Relaxed structures: LiAgB2Si2

In LiAgB2Si2 at 3 GPa, every Ag atom was replaced by Cu, In or Hg. Each began in the structure of LiAgB2Si2, and the atoms and the lattice relaxed at 3 GPa within its symmetry.

LiCuB2Si2 (P-3m1), at 3 GPa, relaxed in PBE (VASP):
{"group": "P-3m1", "cell": {"a": 3.404, "c": 7.157}, "sites": [["B", "2d", "1/3", "2/3", 0.2476], ["Cu", "1a", 0, 0, 0], ["Li", "1b", 0, 0, 0.5], ["Si", "2d", "1/3", "2/3", 0.7607]]}

LiInB2Si2 (P-3m1), at 3 GPa, relaxed in PBE (VASP):
{"group": "P-3m1", "cell": {"a": 3.415, "c": 8.575}, "sites": [["B", "2d", "1/3", "2/3", 0.3036], ["In", "1a", 0, 0, 0], ["Li", "1b", 0, 0, 0.5], ["Si", "2d", "1/3", "2/3", 0.7125]]}

LiHgB2Si2 (P-3m1), at 3 GPa, relaxed in PBE (VASP):
{"group": "P-3m1", "cell": {"a": 3.417, "c": 8.36}, "sites": [["B", "2d", "1/3", "2/3", 0.3155], ["Hg", "1a", 0, 0, 0], ["Li", "1b", 0, 0, 0.5], ["Si", "2d", "1/3", "2/3", 0.708]]}
